Monoclinic InGa2BAs2P2 from first principles

InGa2BAs2P2 was modelled from InGa2BAs4 (Cm; itself made from GaAs by substitution) by replacing 50% of the As by P in an ordered pattern.

Our DFT code relaxed the cell in r2SCAN, with our DFT code's soft PAW datasets, plane waves to 500 eV, Gaussian smearing of 0.02 eV. A copy was also relaxed with the hybrid HSE06 (our DFT code) and PBEsol (our DFT code).

Computing times, on virtual CPUs of a shared AMD EPYC server
Method | k-points | One run
r2SCAN (our DFT code) | 7×7×4 | 1.7 min on 1 CPU
r2SCAN (VASP) | 7×7×4 | not given
PBEsol (our DFT code) | 7×7×4 | 61 s on 1 CPU
r2SCAN+D3(BJ)-ATM+SOC (our DFT code) | 7×7×4 | 2 min on 2 CPUs
MS1 (VASP) | 7×7×4 | not given
HSE06 (our DFT code) | 4×4×3 | 86 s on 1 CPU
HSEsol+SOC (our DFT code) | 4×4×3 | 3.3 min on 8 CPUs
One run is the wall time to compute the 8-atom cell from scratch, at fixed geometry with those k-points, plus any analysis of its bands, orbitals and charges, which differs between methods. Semilocal runs correct the energies, forces and stresses of HSE06 (our DFT code) and HSEsol+SOC (our DFT code) for a coarse k-mesh, and a single run's time leaves them out.

The formation energy's elemental references include orthorhombic P. The HSE06 k-mesh is coarse, which can put its gap about 0.05 eV off.

The crystal is monoclinic (Cm). Its primitive cell in extended XYZ format, in Å:
8
Lattice="6.4464 -1.9186 0.033 6.4464 1.9186 0.033 -1.1378 0 6.5902" pbc="T T T"
B 9.333 0 1.755
Ga 12.868 0 0.106
Ga 2.459 0 4.922
P 8.443 0 3.565
P 4.744 0 5.476
As 2.373 0 0.614
As 11.394 0 1.987
In 5.928 0 3.306

Property | r2SCAN | HSE06 | PBEsol
Band gap (eV) | 0.57 | 0.99 | 0.27
Formation energy (eV/atom) | −0.232 | −0.219 | −0.120
Volume per atom (Å³) | 20.40 | 20.39 | 20.16
Bulk modulus (GPa) | n/a | n/a | 81

In r2SCAN the gap is direct. The tight-binding model GFN1-xTB has no result, as it failed a test of convergence.

At 0 K, r2SCAN finds no imaginary vibration at the zone centre. Its r2SCAN energy of mixing from InGa2BAs4 and InGa2BP4 in the Cm structure is −3 meV/atom.